Relaxed structures from a DFT study of Ge on Si's site in HfSiO4 (I41/amd)

They can include metastable forms and reference structures, such as a clean host or a free molecule. Learned potentials proposed many of the starting structures, and made any amorphous part.

A periodic cell (GeHf42O168Si41, charge -2), relaxed in r2SCAN:
252
Lattice="-13.1625 0 5.9708 -6.5812 -13.1625 0 3.2906 3.2906 14.927" pbc="T T T"
O -4.499 -8.238 0.326
Si -3.286 -4.934 0.746
O -6.602 -10.367 1.071
O -3.285 -6.151 1.825
O -3.29 -3.716 1.823
O -9.898 -12.728 1.868
Ge -6.911 -11.895 2.243
Si -6.576 -4.961 2.232
Hf -3.269 -1.627 2.238
O -5.363 -8.238 2.649
O -1.216 -1.706 2.614
O -7.804 -8.253 2.692
O -5.357 -1.65 2.651
O -11.959 -11.494 3.34
O -7.793 -4.933 3.314
O -5.36 -4.934 3.316
O -5.416 -11.516 3.409
O -7.923 -11.013 3.692
Si -6.566 -8.223 3.745
Hf -9.863 -4.938 3.719
Hf -3.288 -4.927 3.723
Si -6.572 -1.641 3.729
Hf -9.846 -11.482 3.83
O -9.83 -2.866 4.104
O -10.006 -9.402 4.175
O -9.862 -6.988 4.163
O -3.293 -6.998 4.151
O -3.29 -2.86 4.153
O -3.26 -0.427 4.162
O -13.165 -9.433 4.818
O -13.159 -7.008 4.813
O -6.584 -6.971 4.795
O -6.575 -2.856 4.809
O -6.572 -0.425 4.81
O -0.057 -0.417 4.819
O -6.452 -9.347 4.911
Hf -13.161 -11.512 5.223
Hf -6.624 -11.444 5.224
Si -9.896 -8.199 5.246
Hf -13.154 -4.941 5.231
Hf -6.578 -4.924 5.22
Si -9.845 -1.668 5.203
Si -3.288 -1.644 5.234
O -17.572 -11.355 5.534
O -11.075 -4.937 5.632
O -8.648 -4.92 5.64
O -4.503 -4.929 5.639
O -2.069 -4.926 5.636
O -15.202 -11.521 5.653
O -11.117 -11.513 5.685
O -8.685 -11.599 5.806
O -15.235 -8.224 6.303
O -11.098 -8.189 6.341
O -8.663 -8.235 6.308
O -4.481 -8.184 6.338
O -11.046 -1.794 6.274
O -2.088 -1.655 6.331
O -8.632 -1.637 6.286
O -4.509 -1.64 6.309
Hf -13.127 -1.615 6.618
O -19.193 -12.858 6.719
Si -16.454 -11.494 6.703
Hf -13.17 -8.228 6.73
Hf -6.57 -8.208 6.727
Si -9.864 -4.93 6.718
Si -3.285 -4.931 6.715
Hf -6.58 -1.633 6.721
Si -9.931 -11.534 6.795
O -13.171 -10.293 7.147
O -13.164 -6.162 7.139
O -6.581 -6.136 7.13
O -13.135 -3.74 7.102
O -6.576 -3.707 7.135
O -6.583 0.43 7.146
O -6.609 -10.276 7.163
O -0.004 0.421 7.157
O -16.461 -10.294 7.803
O -9.866 -6.148 7.799
O -3.276 -6.144 7.798
O -9.85 -3.725 7.81
O -3.295 -3.72 7.8
O -9.902 0.426 7.751
O -9.931 -10.299 7.851
O -3.383 0.418 7.875
Si -13.198 -11.514 8.225
Si -6.61 -11.514 8.21
Hf -16.464 -8.232 8.211
Hf -9.877 -8.224 8.226
Hf -3.284 -8.222 8.211
Si -13.155 -4.928 8.202
Si -6.577 -4.924 8.212
Hf -9.891 -1.634 8.191
Hf -3.299 -1.649 8.23
O -14.385 -8.22 8.631
O -11.949 -8.218 8.643
O -7.805 -8.212 8.634
O -5.363 -8.211 8.634
O -5.372 -1.657 8.634
O -11.937 -1.634 8.616
O -7.807 -1.645 8.622
O -1.225 -1.647 8.629
O -14.412 -11.517 9.296
O -11.981 -11.508 9.314
O -14.373 -4.925 9.284
O -11.941 -4.932 9.288
O -7.79 -4.932 9.294
O -5.36 -4.935 9.289
O -1.244 1.64 9.297
O 1.198 1.654 9.275
Hf -16.585 -11.513 9.698
Si -13.171 -8.216 9.712
Si -6.584 -8.221 9.708
Hf -9.866 -4.926 9.7
Hf -3.282 -4.938 9.7
Si -13.173 -1.608 9.674
Si -6.595 -1.648 9.704
Si -0.002 -1.646 9.697
Hf -3.326 1.643 9.739
O -16.463 -9.428 10.126
O -9.867 -9.437 10.14
O -9.865 -7.004 10.125
O -3.275 -7.015 10.102
O -9.872 -2.862 10.118
O -3.29 -2.865 10.12
O -9.879 -0.427 10.105
O -3.295 -0.436 10.146
O -13.167 -9.43 10.793
O -6.586 -9.446 10.775
O -13.164 -6.995 10.787
O -6.586 -7.005 10.786
O -6.591 -2.866 10.784
O -13.159 -2.838 10.764
O -6.589 -0.436 10.787
O -0.013 -0.433 10.779
Hf -13.201 -11.515 11.183
Si -16.449 -8.214 11.203
Si -9.86 -8.217 11.211
Si -3.289 -8.234 11.186
Hf -13.157 -4.91 11.186
Hf -6.574 -4.941 11.202
Si -3.292 -1.657 11.212
Si -9.877 -1.637 11.186
Hf -0.017 1.642 11.178
O -17.68 -11.499 11.648
O -15.24 -11.517 11.622
O -11.084 -4.933 11.607
O -8.65 -4.937 11.61
O -4.499 -4.934 11.594
O -2.064 -4.927 11.59
O -4.523 1.643 11.623
O -2.09 1.635 11.619
O -4.518 -8.208 12.235
O -15.225 -8.22 12.275
O -11.079 -8.216 12.284
O -8.644 -8.221 12.292
O -4.512 -1.662 12.282
O -2.071 -1.66 12.283
O -11.09 -1.634 12.27
O -8.66 -1.642 12.27
Si -16.454 -11.511 12.692
Hf -13.152 -8.22 12.689
Hf -6.553 -8.234 12.706
Si -9.868 -4.938 12.687
Si -3.279 -4.932 12.677
Hf -13.172 -1.617 12.668
Hf -6.582 -1.648 12.688
Hf 0.001 -1.643 12.688
Si -3.304 1.633 12.701
O -13.158 -10.297 13.101
O -6.591 -10.314 13.074
O -6.57 -6.154 13.107
O -13.154 -6.143 13.099
O -13.158 -3.708 13.089
O -6.574 -3.725 13.102
O -6.584 0.424 13.1
O 0.004 0.425 13.1
O -3.268 -6.156 13.727
O -16.445 -10.295 13.774
O -9.872 -10.307 13.775
O -9.865 -6.153 13.768
O -9.871 -3.72 13.762
O -3.288 -3.722 13.753
O -9.868 0.43 13.772
O -3.296 0.416 13.777
Hf -3.217 -8.263 14.176
Hf -9.846 -8.23 14.192
Si -13.154 -4.923 14.171
Si -6.572 -4.939 14.188
Hf -3.289 -1.682 14.202
Hf -9.877 -1.649 14.174
Si -6.575 1.644 14.172
Si 0.002 1.65 14.172
O -5.353 -8.283 14.583
O -14.367 -8.225 14.589
O -11.933 -8.226 14.592
O -7.775 -8.232 14.613
O -7.799 -1.662 14.587
O -5.369 -1.655 14.591
O -11.946 -1.648 14.592
O -1.21 -1.643 14.594
O -14.371 -4.925 15.25
O -7.792 1.645 15.248
O 1.219 1.677 15.243
O -11.938 -4.927 15.253
O -7.797 -4.933 15.256
O -5.363 -4.941 15.27
O -5.36 1.64 15.256
O -1.214 1.649 15.253
Hf -9.879 1.631 15.646
Si -13.15 -8.229 15.668
Si -6.543 -8.235 15.698
Hf -3.29 -5.08 15.679
Hf -9.861 -4.937 15.674
Si -6.584 -1.661 15.669
Hf -3.281 1.634 15.679
O -16.459 -9.454 16.079
O -9.858 -9.444 16.091
O -9.865 -7.011 16.086
O -9.872 -2.87 16.078
O -3.289 -2.884 16.086
O -9.865 -0.451 16.067
O -3.287 -0.441 16.09
O -13.152 -9.45 16.739
O -13.152 -7.004 16.737
O -13.158 -2.861 16.75
O -6.582 -0.435 16.735
O -6.575 -6.998 16.752
O -6.58 -2.87 16.755
Si -9.859 -8.225 17.172
Hf -6.572 -4.956 17.184
Hf -13.151 -4.931 17.16
Si -9.868 -1.656 17.16
Hf -6.58 1.641 17.15
O -11.106 1.548 17.502
O -8.66 1.597 17.533
O -11.079 -4.929 17.574
O -8.659 -4.92 17.571
O -4.499 1.652 17.574
O -15.216 -8.24 18.206
O -11.088 -8.227 18.238
O -11.087 -1.654 18.235
O -8.649 -1.653 18.236
Hf -13.146 -8.209 18.649
Si -9.899 1.588 18.584
Si -9.867 -4.933 18.659
O -13.117 -6.121 19.034
O -13.162 -3.707 19.073
O -6.598 2.858 19.072
O -9.988 2.835 19.567
O -9.868 0.4 19.695
Si -13.158 -4.932 20.145
O -11.941 -1.645 20.562

A periodic cell (GeHf42O168Si41, charge -1, atomic moments summing to 0.7 μB), relaxed in r2SCAN:
252
Lattice="-13.1625 0 5.9708 -6.5812 -13.1625 0 3.2906 3.2906 14.927" pbc="T T T"
O -4.503 -8.226 0.327
Si -3.285 -4.934 0.746
O -6.575 -10.321 1.061
O -3.286 -6.15 1.826
O -3.281 -3.714 1.822
O -9.849 -12.722 1.86
Ge -6.779 -11.713 2.237
Si -6.576 -4.948 2.235
Hf -3.271 -1.63 2.238
O -1.2 -1.626 2.616
O -7.799 -8.25 2.675
O -5.367 -8.233 2.651
O -5.353 -1.643 2.652
O -11.961 -11.508 3.331
O -7.793 -4.932 3.315
O -5.359 -4.93 3.315
O -5.39 -11.506 3.412
O -7.903 -11.18 3.61
Si -6.573 -8.223 3.743
Hf -9.865 -4.939 3.724
Hf -3.287 -4.931 3.728
Si -6.572 -1.642 3.729
Hf -9.886 -11.497 3.809
O -3.291 -7.003 4.147
O -9.844 -2.867 4.12
O -3.277 -2.856 4.145
O -9.954 -9.419 4.169
O -9.866 -6.998 4.156
O -3.279 -0.425 4.162
O -13.165 -9.444 4.815
O -13.161 -7.016 4.811
O -6.583 -6.982 4.801
O -6.574 -2.858 4.807
O -6.575 -0.427 4.81
O -0.031 -0.416 4.814
O -6.514 -9.38 4.884
Hf -13.174 -11.517 5.227
Si -9.886 -8.209 5.241
Hf -13.157 -4.952 5.224
Hf -6.578 -4.929 5.221
Si -9.851 -1.658 5.207
Si -3.286 -1.645 5.232
Hf -6.605 -11.471 5.256
O -15.219 -11.521 5.648
O -17.614 -11.448 5.563
O -11.082 -4.939 5.635
O -8.651 -4.927 5.638
O -4.503 -4.927 5.636
O -2.07 -4.93 5.635
O -11.116 -11.517 5.673
O -8.682 -11.55 5.764
O -15.236 -8.227 6.304
O -11.095 -8.204 6.328
O -8.663 -8.227 6.314
O -4.492 -8.202 6.322
O -11.061 -1.728 6.279
O -8.64 -1.641 6.291
O -4.508 -1.647 6.307
O -2.08 -1.648 6.322
Hf -13.139 -1.66 6.641
Si -16.459 -11.507 6.706
Hf -13.168 -8.233 6.726
Hf -6.576 -8.214 6.722
Si -9.868 -4.934 6.717
Si -3.287 -4.932 6.714
Hf -6.579 -1.641 6.719
O -19.406 -12.838 6.838
Si -9.92 -11.525 6.777
O -13.17 -10.3 7.143
O -13.164 -6.166 7.135
O -6.58 -6.143 7.129
O -13.149 -3.742 7.116
O -6.579 -3.713 7.131
O -6.585 0.427 7.141
O -6.594 -10.286 7.16
O -0.004 0.424 7.15
O -16.467 -10.301 7.797
O -9.923 -10.298 7.841
O -9.87 -6.149 7.8
O -3.283 -6.148 7.793
O -9.86 -3.723 7.802
O -3.292 -3.719 7.798
O -9.902 0.428 7.772
O -3.355 0.422 7.851
Si -13.185 -11.518 8.222
Hf -16.463 -8.233 8.21
Hf -9.876 -8.224 8.226
Hf -3.288 -8.226 8.207
Si -13.157 -4.942 8.206
Si -6.579 -4.929 8.209
Hf -9.88 -1.64 8.197
Hf -3.294 -1.648 8.224
Si -0.016 1.645 8.217
O -14.384 -8.226 8.628
O -11.949 -8.223 8.636
O -7.801 -8.217 8.63
O -5.365 -8.217 8.628
O -11.932 -1.65 8.619
O -5.368 -1.653 8.629
O -7.802 -1.646 8.621
O -1.22 -1.648 8.626
O -14.403 -11.519 9.293
O -11.97 -11.514 9.308
O -14.374 -4.935 9.286
O -11.943 -4.939 9.289
O -7.793 -4.934 9.291
O -5.362 -4.935 9.286
O -1.233 1.641 9.298
O 1.207 1.646 9.284
Hf -16.522 -11.515 9.708
Si -13.169 -8.222 9.709
Si -6.582 -8.224 9.706
Hf -9.867 -4.931 9.702
Hf -3.286 -4.938 9.695
Si -13.159 -1.62 9.685
Si -6.588 -1.648 9.703
Si 0 -1.648 9.699
Hf -3.311 1.645 9.731
O -16.455 -9.435 10.121
O -9.868 -9.44 10.136
O -9.867 -7.006 10.124
O -3.286 -7.013 10.101
O -9.868 -2.863 10.116
O -3.29 -2.863 10.116
O -9.871 -0.429 10.109
O -3.293 -0.433 10.136
O -13.165 -9.437 10.789
O -6.585 -9.445 10.779
O -13.165 -7.003 10.785
O -6.584 -7.008 10.786
O -6.586 -2.865 10.782
O -13.168 -2.847 10.765
O -6.585 -0.434 10.784
O -0.006 -0.433 10.78
Hf -13.183 -11.517 11.191
Si -16.451 -8.219 11.198
Si -9.864 -8.22 11.207
Si -3.293 -8.232 11.18
Hf -13.159 -4.922 11.19
Hf -6.576 -4.939 11.197
Si -3.29 -1.653 11.204
Si -9.873 -1.642 11.189
Hf -0.007 1.642 11.186
O -17.672 -11.51 11.64
O -15.236 -11.519 11.614
O -11.086 -4.934 11.607
O -8.651 -4.938 11.61
O -4.502 -4.927 11.595
O -2.07 -4.925 11.592
O -4.515 1.643 11.619
O -2.081 1.639 11.617
O -4.513 -8.22 12.248
O -15.23 -8.222 12.274
O -11.082 -8.22 12.282
O -8.647 -8.222 12.288
O -4.508 -1.655 12.279
O -2.072 -1.655 12.281
O -11.089 -1.641 12.269
O -8.658 -1.646 12.273
Hf -13.157 -8.223 12.689
Hf -6.565 -8.232 12.698
Si -9.869 -4.939 12.686
Si -3.285 -4.928 12.675
Hf -13.167 -1.629 12.677
Hf -6.582 -1.649 12.687
Hf 0.002 -1.647 12.685
Si -9.866 1.647 12.693
Si -3.296 1.639 12.696
O -13.156 -10.299 13.1
O -6.583 -10.309 13.084
O -6.574 -6.155 13.105
O -13.156 -6.147 13.097
O -13.159 -3.712 13.092
O -6.578 -3.724 13.1
O -6.578 0.425 13.099
O -0.001 0.424 13.099
O -3.28 -6.152 13.73
O -16.443 -10.3 13.771
O -9.87 -10.304 13.773
O -9.867 -6.154 13.767
O -9.871 -3.721 13.763
O -3.288 -3.719 13.76
O -9.863 0.427 13.772
O -3.29 0.422 13.773
Hf -3.247 -8.248 14.145
Hf -9.857 -8.228 14.188
Si -13.157 -4.928 14.173
Si -6.577 -4.938 14.185
Hf -3.288 -1.663 14.191
Hf -9.874 -1.65 14.176
Si -6.574 1.644 14.175
Si 0.003 1.646 14.173
O -5.352 -8.258 14.588
O -14.373 -8.225 14.588
O -11.938 -8.227 14.592
O -7.782 -8.236 14.61
O -7.797 -1.657 14.589
O -5.365 -1.652 14.591
O -11.946 -1.65 14.591
O -1.211 -1.643 14.595
O -7.791 1.643 15.249
O 1.223 1.653 15.242
O -14.375 -4.93 15.25
O -11.942 -4.931 15.254
O -7.798 -4.934 15.258
O -5.364 -4.934 15.265
O -5.357 1.641 15.256
O -1.209 1.654 15.259
Si -13.157 -8.228 15.667
Si -6.554 -8.226 15.689
Hf -3.29 -5 15.665
Hf -9.866 -4.939 15.671
Si -6.581 -1.657 15.67
Hf -9.874 1.634 15.655
Hf -3.282 1.64 15.675
O -16.455 -9.452 16.078
O -9.866 -9.444 16.09
O -9.871 -7.012 16.086
O -9.871 -2.872 16.079
O -3.289 -2.873 16.086
O -9.869 -0.447 16.073
O -3.284 -0.434 16.087
O -13.156 -9.448 16.742
O -13.156 -7.009 16.742
O -13.159 -2.864 16.75
O -6.578 -0.435 16.741
O -6.584 -6.999 16.755
O -6.579 -2.869 16.754
Si -9.871 -8.227 17.17
Hf -13.158 -4.935 17.159
Hf -6.576 -4.949 17.177
Si -9.869 -1.657 17.16
Hf -6.576 1.64 17.151
O -11.096 1.582 17.531
O -8.652 1.596 17.539
O -11.085 -4.937 17.575
O -8.658 -4.931 17.574
O -4.496 1.646 17.573
O -15.225 -8.229 18.21
O -11.095 -8.228 18.241
O -11.087 -1.659 18.238
O -8.651 -1.658 18.238
Si -9.879 1.597 18.602
Hf -13.157 -8.22 18.651
Si -9.87 -4.941 18.657
O -13.141 -6.138 19.051
O -13.16 -3.715 19.07
O -6.582 2.855 19.061
O -9.905 2.836 19.614
O -9.869 0.398 19.705
Si -13.159 -4.935 20.147
O -11.942 -1.649 20.562

A periodic cell (GeHf16O64Si15, charge -2), relaxed in r2SCAN:
96
Lattice="6.5812 -6.5812 5.9708 6.5812 6.5812 5.9708 -6.5812 -6.5812 5.9708" pbc="T T T"
O -1.247 -1.785 2.584
O 1.245 -1.717 2.615
Si -0.022 -1.388 3.629
Hf 3.253 1.656 3.753
O 3.282 -0.432 4.142
O 3.307 -2.864 4.151
O -0.009 -2.73 4.749
O -0.011 -0.381 4.95
Hf 0.004 -4.825 5.177
Si 3.299 -1.646 5.222
O 4.485 -4.962 5.609
O -4.453 -4.889 5.584
O -2.051 -4.926 5.644
O 2.071 -4.933 5.645
O 4.511 1.631 5.641
O 2.078 1.649 5.711
O 4.513 -1.661 6.303
O 2.091 -1.631 6.301
Hf 6.588 4.86 6.615
Si -3.29 -4.927 6.71
Si 3.303 -4.931 6.717
Hf -0.004 -1.623 6.666
Si 3.313 1.636 6.739
O 6.783 -6.29 6.773
Hf 6.575 -1.869 6.753
O 0.004 -6.132 7.111
O 6.543 -3.843 7.075
O 0.006 -3.711 7.091
O 6.599 2.791 7.079
O 6.578 0.359 7.154
O -3.341 -6.154 7.777
O 3.369 -6.144 7.803
O -3.277 -3.719 7.791
O 3.27 -3.711 7.781
O 3.325 0.421 7.812
O 3.305 2.861 7.8
Hf -3.316 -8.233 8.199
Hf 3.312 -8.231 8.2
Si 0 -4.921 8.19
Hf 3.291 -1.658 8.201
Si 6.585 1.603 8.189
Ge 6.53 -5.641 8.465
O -1.222 -8.21 8.614
O 1.221 -8.203 8.617
O -1.237 -1.724 8.569
O 1.221 -1.7 8.579
O 7.796 -1.696 8.64
O 5.354 -1.683 8.652
O -1.222 -4.939 9.26
O 1.218 -4.937 9.263
O 5.368 1.668 9.274
O 7.797 1.665 9.282
O 7.854 -4.795 9.438
O 5.29 -4.677 9.476
Si -0.013 -1.704 9.629
Si -0.002 -8.221 9.691
Hf 3.321 -4.911 9.742
Si 6.58 -1.628 9.716
Hf 9.875 1.648 9.708
Hf 3.293 1.659 9.707
O 3.28 -9.432 10.104
O 3.316 -7.006 10.116
O 9.887 -2.856 10.12
O 3.257 -2.844 10.109
O 3.294 -0.418 10.117
O 9.854 -0.43 10.101
O -0.046 -0.464 10.625
O 0.002 -9.45 10.746
O -0.002 -2.909 10.733
O 6.584 -0.366 10.746
O -0.005 -7.015 10.761
O 6.604 -2.773 10.869
Hf 0.016 -11.534 11.224
Si 3.277 -8.226 11.189
Hf 0 -5.005 11.189
Hf 6.575 -4.843 11.25
Si 3.297 -1.638 11.184
Si 9.867 -1.636 11.182
O 2.069 -4.953 11.613
O 4.5 -4.931 11.702
O 2.084 -1.704 12.245
O 11.09 -1.653 12.237
O 2.059 -8.25 12.266
O 4.481 -8.22 12.272
O 4.508 -1.624 12.267
O 8.667 -1.612 12.278
Si 3.26 -4.945 12.719
Hf 6.583 -1.597 12.692
O 6.587 -3.687 13.137
O 6.578 -6.143 13.16
O 3.244 -6.166 13.785
O 3.265 -3.723 13.784
Hf 3.278 -8.244 14.164
Si 6.579 -4.918 14.206
O 5.343 -4.906 15.25
O 7.814 -4.914 15.253

A periodic cell (GeHf16O64Si15), relaxed in HSE06:
96
Lattice="6.5812 -6.5812 5.9708 6.5812 6.5812 5.9708 -6.5812 -6.5812 5.9708" pbc="T T T"
O -1.21 -1.629 2.654
O 1.211 -1.628 2.654
Si 0 -1.641 3.732
Hf 3.311 1.647 3.753
O 3.29 -2.856 4.148
O 3.3 -0.432 4.15
O 0 -2.859 4.803
O -0.001 -0.437 4.82
Hf 0.002 -4.938 5.226
Si 3.293 -1.644 5.224
O -4.5 -4.937 5.631
O -2.078 -4.936 5.646
O 2.078 -4.936 5.647
O 4.501 -4.936 5.632
O 4.512 1.644 5.65
O 2.088 1.644 5.677
O 2.081 -1.645 6.3
O 4.504 -1.637 6.299
Si -3.295 -4.937 6.717
Si 3.296 -4.937 6.718
Hf 0.002 -1.653 6.714
Hf 6.58 -1.627 6.698
Si 3.305 1.645 6.735
Hf 6.58 4.915 6.695
O 6.581 -6.187 7.031
O 6.583 -3.686 7.032
O 0 -6.147 7.128
O 0 -3.726 7.126
O 6.582 0.436 7.138
O 6.582 2.854 7.139
O -3.306 -6.147 7.796
O 3.308 -6.147 7.796
O -3.308 -3.726 7.795
O 3.307 -3.725 7.795
O 3.309 0.43 7.806
O 3.309 2.859 7.807
Hf -3.292 -8.224 8.21
Hf 3.293 -8.224 8.206
Si 0.001 -4.936 8.204
Ge 6.581 -4.936 8.211
Hf 3.295 -1.65 8.21
Si 6.581 1.645 8.217
O -1.213 -8.209 8.613
O 1.214 -8.209 8.614
O -1.214 -1.664 8.614
O 1.215 -1.664 8.614
O 5.371 -1.662 8.625
O 7.792 -1.661 8.624
O -1.209 -4.936 9.281
O 1.209 -4.936 9.282
O 5.371 1.645 9.294
O 7.792 1.645 9.293
O 5.33 -4.937 9.39
O 7.834 -4.939 9.389
Si 0 -8.214 9.686
Hf 3.271 -4.935 9.72
Si 0 -1.659 9.685
Si 6.582 -1.651 9.703
Hf 3.297 1.644 9.707
Hf 9.866 1.644 9.712
O 3.291 -9.436 10.119
O 3.283 -7.014 10.12
O 3.282 -2.859 10.122
O 9.881 -2.86 10.122
O 3.291 -0.436 10.12
O 9.873 -0.435 10.12
O 0.001 -9.43 10.744
O 0.001 -0.442 10.743
O 0 -7.006 10.772
O 0.001 -2.867 10.771
O 6.582 -2.856 10.789
O 6.581 -0.433 10.773
Hf -0.001 -11.517 11.153
Si 3.289 -8.226 11.195
Hf -0.001 -4.935 11.194
Hf 6.583 -4.935 11.236
Si 3.29 -1.647 11.196
Si 9.874 -1.647 11.195
O 2.07 -4.937 11.619
O 4.494 -4.937 11.647
O 2.078 -8.218 12.271
O 4.5 -8.227 12.272
O 2.077 -1.654 12.271
O 11.086 -1.654 12.269
O 4.502 -1.646 12.272
O 8.662 -1.645 12.271
Si 3.277 -4.936 12.705
Hf 6.583 -1.639 12.68
O 6.581 -6.153 13.113
O 6.581 -3.72 13.113
O 3.273 -6.15 13.777
O 3.272 -3.723 13.778
Hf 3.287 -8.231 14.185
Si 6.582 -4.936 14.181
O 5.364 -4.936 15.247
O 7.798 -4.936 15.248

A periodic cell (GeHf16O64Si15, charge -1, net moment 1 μB), relaxed in HSE06:
96
Lattice="6.5812 -6.5812 5.9708 6.5812 6.5812 5.9708 -6.5812 -6.5812 5.9708" pbc="T T T"
O 0.339 0.333 0.883
O -1.194 -1.621 2.617
O 1.23 -1.647 2.663
Si 0.002 -1.616 3.715
Hf 3.224 1.641 3.731
O 3.301 -0.435 4.14
O 3.309 -2.861 4.164
O -0.005 -2.839 4.791
O -0.036 -0.416 4.808
Hf 0.013 -4.923 5.224
Si 3.297 -1.64 5.225
O 4.52 -4.973 5.641
O -4.444 -4.858 5.572
O 4.498 1.638 5.64
O -2.05 -4.931 5.656
O 2.098 -4.944 5.658
O 2.076 1.646 5.673
O 2.076 -1.626 6.287
O 4.502 -1.637 6.309
Si -3.289 -4.929 6.707
Si 3.321 -4.934 6.734
Hf 6.579 -1.714 6.718
Hf -0.007 -1.641 6.692
Si 3.297 1.647 6.726
Hf 6.604 4.92 6.653
O 6.577 -3.753 7.05
O 0.007 -6.14 7.131
O 0.005 -3.723 7.12
O 6.576 0.402 7.149
O 6.588 2.832 7.128
O -3.317 -6.155 7.768
O 3.318 -6.13 7.832
O -3.313 -3.729 7.796
O 3.288 -3.706 7.786
O 3.306 0.435 7.804
O 3.31 2.868 7.793
Hf -3.295 -8.228 8.206
Hf 3.31 -8.208 8.212
Ge 6.394 -5.129 8.211
Si -0.018 -4.928 8.211
Hf 3.291 -1.649 8.214
Si 6.59 1.626 8.209
O -1.21 -8.214 8.617
O 1.224 -8.207 8.627
O -1.228 -1.71 8.587
O 1.208 -1.679 8.585
O 7.789 -1.671 8.626
O 5.364 -1.672 8.652
O -1.241 -4.942 9.272
O 1.188 -4.93 9.291
O 7.795 1.648 9.3
O 5.378 1.652 9.289
O 7.767 -4.937 9.372
O 5.27 -4.599 9.563
Si 0.003 -8.222 9.694
Si -0.011 -1.693 9.651
Si 6.588 -1.645 9.714
Hf 9.877 1.639 9.725
Hf 3.311 1.66 9.701
Hf 3.277 -4.914 9.768
O 3.322 -9.418 10.099
O 3.298 -7.001 10.132
O 9.866 -2.863 10.129
O 3.231 -2.836 10.117
O 3.29 -0.418 10.129
O 9.872 -0.444 10.116
O 0.003 -9.442 10.748
O -0.034 -0.459 10.664
O -0.007 -7.02 10.78
O -0.002 -2.885 10.756
O 6.657 -2.8 10.849
O 6.587 -0.406 10.765
Hf 0.045 -11.542 11.17
Si 3.29 -8.222 11.193
Hf -0.023 -4.962 11.196
Hf 6.557 -4.892 11.221
Si 3.298 -1.639 11.195
Si 9.877 -1.646 11.198
O 2.052 -4.939 11.635
O 4.478 -4.965 11.727
O 2.073 -8.234 12.262
O 4.493 -8.227 12.274
O 2.101 -1.707 12.273
O 4.518 -1.646 12.262
O 8.681 -1.614 12.292
O 11.097 -1.639 12.26
Si 3.244 -4.947 12.74
Hf 6.595 -1.626 12.692
O 6.579 -6.16 13.12
O 6.586 -3.711 13.126
O 3.229 -6.165 13.803
O 3.256 -3.728 13.806
Hf 3.276 -8.242 14.179
Si 6.578 -4.94 14.181
O 5.358 -4.937 15.242
O 7.807 -4.935 15.236

A periodic cell (GeHf16O64Si15, charge -2), relaxed in HSE06:
96
Lattice="6.5812 -6.5812 5.9708 6.5812 6.5812 5.9708 -6.5812 -6.5812 5.9708" pbc="T T T"
O 0.561 0.306 0.747
O -1.201 -1.706 2.611
O 1.231 -1.626 2.666
Si -0.009 -1.602 3.705
Hf 3.176 1.641 3.729
O 3.302 -0.436 4.137
O 3.309 -2.859 4.169
O 0.008 -2.827 4.79
O -0.066 -0.413 4.812
Hf 0.023 -4.912 5.222
Si 3.297 -1.636 5.226
O -4.403 -4.763 5.543
O 4.522 -4.998 5.64
O 4.498 1.638 5.644
O -2.031 -4.927 5.661
O 2.106 -4.939 5.661
O 2.074 1.644 5.683
O 2.075 -1.615 6.285
O 4.499 -1.637 6.312
Hf 6.617 4.958 6.632
Si -3.284 -4.92 6.701
Si 3.33 -4.936 6.74
Hf 6.572 -1.784 6.73
Hf -0.012 -1.633 6.682
Si 3.298 1.647 6.727
O 0.016 -6.135 7.136
O 6.547 -3.796 7.052
O 0.016 -3.721 7.117
O 6.607 2.829 7.117
O 6.578 0.391 7.154
O -3.309 -6.161 7.746
O 3.278 -6.125 7.845
O -3.316 -3.732 7.803
O 3.295 -3.697 7.777
O 3.311 0.436 7.808
O 3.304 2.871 7.79
Hf -3.298 -8.229 8.204
Hf 3.318 -8.198 8.212
Ge 6.273 -5.321 8.221
Si -0.016 -4.921 8.219
Hf 3.284 -1.647 8.217
Si 6.597 1.625 8.199
O -1.211 -8.214 8.617
O 1.224 -8.208 8.631
O -1.241 -1.748 8.564
O 1.197 -1.673 8.579
O 7.782 -1.687 8.623
O 5.353 -1.665 8.672
O -1.247 -4.938 9.269
O 1.189 -4.915 9.299
O 5.384 1.663 9.284
O 7.799 1.655 9.301
O 7.752 -4.944 9.38
O 5.248 -4.44 9.649
Si -0.032 -1.707 9.635
Si 0.001 -8.219 9.697
Si 6.59 -1.641 9.719
Hf 9.886 1.636 9.735
Hf 3.319 1.677 9.695
Hf 3.314 -4.896 9.787
O 3.326 -9.402 10.086
O 3.312 -6.993 10.135
O 9.864 -2.863 10.138
O 3.191 -2.813 10.104
O 9.864 -0.45 10.113
O 3.274 -0.4 10.15
O -0.119 -0.462 10.615
O 0.005 -9.442 10.745
O -0.01 -7.019 10.777
O 0.002 -2.881 10.755
O 6.592 -0.39 10.759
O 6.713 -2.767 10.875
Hf 0.075 -11.557 11.192
Si 3.285 -8.217 11.191
Hf -0.024 -4.966 11.199
Hf 6.544 -4.864 11.198
Si 3.297 -1.637 11.197
Si 9.88 -1.643 11.201
O 2.056 -4.937 11.639
O 4.478 -5.003 11.77
O 4.53 -1.651 12.25
O 2.068 -8.239 12.259
O 4.484 -8.234 12.273
O 2.12 -1.768 12.284
O 8.69 -1.601 12.302
O 11.099 -1.62 12.262
Hf 6.606 -1.619 12.7
Si 3.232 -4.956 12.756
O 6.578 -6.165 13.128
O 6.589 -3.706 13.13
O 3.206 -6.175 13.817
O 3.257 -3.735 13.819
Hf 3.267 -8.25 14.179
Si 6.577 -4.941 14.181
O 5.35 -4.927 15.231
O 7.811 -4.942 15.233
